Relaxed structures: AgCu2Sn

Biaxial strain was applied to AgCu2Sn in the (111) plane. Positive strain is tensile. The atoms and the rest of the lattice relaxed, so that the only stress is the imposed one.

AgCu2Sn (Fm-3m), +1.5% biaxial strain in the (111) plane, relaxed in PBE (GPAW):
{"group": "R-3m", "cell": {"a": 4.582, "c": 10.939}, "sites": [["Ag", "3b", 0, 0, 0.5], ["Cu", "6c", 0, 0, 0.2495], ["Sn", "3a", 0, 0, 0]]}

AgCu2Sn (Fm-3m), +3% biaxial strain in the (111) plane, relaxed in PBE (GPAW):
{"group": "R-3m", "cell": {"a": 4.649, "c": 10.843}, "sites": [["Ag", "3b", 0, 0, 0.5], ["Cu", "6c", 0, 0, 0.249], ["Sn", "3a", 0, 0, 0]]}

AgCu2Sn (Fm-3m), +4.5% biaxial strain in the (111) plane, relaxed in PBE (GPAW):
{"group": "R-3m", "cell": {"a": 4.717, "c": 10.767}, "sites": [["Ag", "3b", 0, 0, 0.5], ["Cu", "6c", 0, 0, 0.2487], ["Sn", "3a", 0, 0, 0]]}

AgCu2Sn (Fm-3m), +4.5% biaxial strain in the (111) plane, other dimensions held, relaxed in PBE (GPAW):
{"group": "R-3m", "cell": {"a": 4.717, "c": 11.057}, "sites": [["Ag", "3b", 0, 0, 0.5], ["Cu", "6c", 0, 0, 0.2488], ["Sn", "3a", 0, 0, 0]]}
